Relaxed structures from a DFT study of β-Ga2O3 (C2/m) with Ta on 1.67% of the Ga sites (6.3×10²⁰ cm⁻³); periodic array of neutral dopants, site beside 6 O, at the undoped r2SCAN lattice

They can include metastable forms, forms that only their symmetry keeps from distorting, and reference structures, such as a clean host or a free molecule. Many lattices were held, and may come from another functional.

A doped cell (59 Ga, 90 O and 1 Ta atoms, net moment 1 μB), relaxed in r2SCAN on the undoped crystal's lattice:
150
Lattice="7.5168 7.5993 -5.6385 7.5168 -7.5993 -5.6385 -10.8679 0 -5.6456" pbc="T T T"
Ga 4.861 -0.002 -15.256
O 1.584 0.003 -14.716
O 5.344 -0.007 -13.488
Ga 2.064 -3.04 -12.943
Ga 2.064 0 -12.943
Ga 2.063 3.038 -12.948
O 3.065 -1.52 -12.663
O 9.209 -0.006 -12.668
O 3.066 1.52 -12.664
Ga -1.141 -3.037 -12.328
Ga 4.972 -1.52 -12.331
Ga -1.141 -0.003 -12.328
Ga 11.112 0 -12.322
Ga 4.971 1.502 -12.333
Ga -1.141 3.03 -12.325
O 0.741 -3.04 -11.626
O 6.867 -1.52 -11.633
O 0.741 0 -11.626
O 12.993 0 -11.617
O 6.873 1.493 -11.639
O 0.739 3.042 -11.632
O -1.315 -4.561 -10.934
O 4.807 -3.036 -10.934
O -1.315 -1.52 -10.925
O 10.94 -1.52 -10.931
O 4.807 -0.004 -10.934
O -1.315 1.521 -10.934
O 10.943 1.52 -10.933
O 4.808 3.036 -10.936
O -1.328 4.563 -10.934
Ga 6.718 2.948 -10.253
Ga 0.568 -4.559 -10.235
Ga 6.701 -3.017 -10.236
Ga 0.569 -1.52 -10.237
Ga 12.817 -1.52 -10.216
Ga 6.701 -0.023 -10.236
Ga 0.568 1.519 -10.235
Ga 12.82 1.524 -10.222
Ga 0.558 4.557 -10.237
O -3.656 -6.083 -9.909
O 2.475 -4.556 -9.9
O -3.638 -3.036 -9.886
O 8.612 -3.035 -9.903
O 2.472 -1.52 -9.891
O -3.638 -0.004 -9.886
O 8.612 -0.005 -9.903
O 2.475 1.517 -9.9
O -3.656 3.043 -9.909
O 8.628 3.034 -9.893
O 2.471 4.548 -9.912
O -3.654 6.079 -9.925
Ga 3.479 -6.072 -9.62
Ga -2.648 -4.568 -9.631
Ga 3.479 -3.038 -9.622
Ga -2.629 -1.52 -9.601
Ga 9.617 -1.52 -9.61
Ga 3.479 -0.002 -9.622
Ga -2.648 1.528 -9.631
Ga 9.622 1.504 -9.612
Ga 3.479 3.032 -9.62
Ga -2.656 4.562 -9.618
Ga 3.413 6.079 -9.593
O 0.198 -6.079 -9.08
O -5.935 -4.548 -9.083
O 6.332 -4.524 -9.073
O 0.191 -3.039 -9.076
O -5.93 -1.52 -9.086
O 6.329 -1.52 -9.07
O 0.191 -0.001 -9.076
O -5.935 1.508 -9.083
O 6.332 1.485 -9.073
O 0.198 3.039 -9.08
O 6.369 4.468 -9.054
O -5.933 4.557 -9.077
O 0.21 6.079 -9.08
O 3.968 -6.086 -7.85
O -2.169 -4.58 -7.856
O -2.169 1.54 -7.856
O 3.968 3.046 -7.85
O 3.985 6.079 -7.851
O 10.099 -4.556 -7.84
O 3.95 -3.039 -7.847
O -2.166 -1.52 -7.806
O 10.096 -1.52 -7.838
O 3.95 -0.001 -7.847
O 10.099 1.516 -7.84
O -2.173 4.567 -7.849
O 10.089 4.562 -7.829
Ga 0.69 -6.087 -7.313
Ga 6.816 -4.548 -7.301
Ga 0.695 -3.053 -7.319
Ga -5.455 -1.52 -7.312
Ga 6.822 -1.52 -7.302
Ga 0.695 0.013 -7.319
Ga -5.454 1.522 -7.31
Ga 6.816 1.508 -7.301
Ga 0.69 3.047 -7.313
Ga 6.816 4.536 -7.251
Ga 0.68 6.079 -7.305
O 7.806 6.079 -7.065
O 7.822 -6.065 -7.014
O 1.689 -4.567 -7.017
O -4.45 -3.04 -7.02
O 7.821 -3.036 -7.01
O 1.663 -1.52 -6.986
O -4.45 0 -7.02
O 7.821 -0.003 -7.01
O 1.689 1.528 -7.017
O -4.451 3.039 -7.026
O 7.822 3.025 -7.014
O 1.692 4.565 -7.029
Ga 3.603 -4.565 -6.697
Ga -2.555 -3.084 -6.719
Ga -8.667 -1.52 -6.676
Ga 3.598 -1.52 -6.698
Ga -2.555 0.044 -6.719
Ga -8.658 1.53 -6.686
Ga 3.603 1.525 -6.697
Ga -2.546 3.057 -6.695
Ga 3.595 4.56 -6.684
O 5.486 -4.557 -5.991
O -0.638 -3.118 -5.983
O -6.777 -1.52 -5.993
O 5.488 -1.52 -5.994
O -0.638 0.078 -5.983
O -6.778 1.518 -5.994
O 5.486 1.517 -5.991
O -0.644 3.067 -6.001
O 5.476 4.559 -5.978
O 3.436 -3.037 -5.302
O -8.845 -0.003 -5.296
O 3.436 -0.002 -5.302
O -2.708 1.524 -5.298
O 3.426 3.039 -5.294
O -2.715 -1.52 -5.249
Ga 5.33 -3.035 -4.6
Ta -0.793 -1.52 -4.561
Ga -6.959 0.003 -4.599
Ga 5.33 -0.005 -4.6
Ga -0.799 1.611 -4.615
Ga 5.303 3.035 -4.583
O 1.152 -1.52 -4.257
O -5.046 0.012 -4.273
O 1.111 1.526 -4.254
Ga 2.167 -3.085 -3.963
Ga 2.167 0.045 -3.963
Ga 2.106 3.055 -3.973
O -1.148 0.092 -3.416
O 2.573 -0.002 -2.19
Ga -0.701 0.023 -1.613
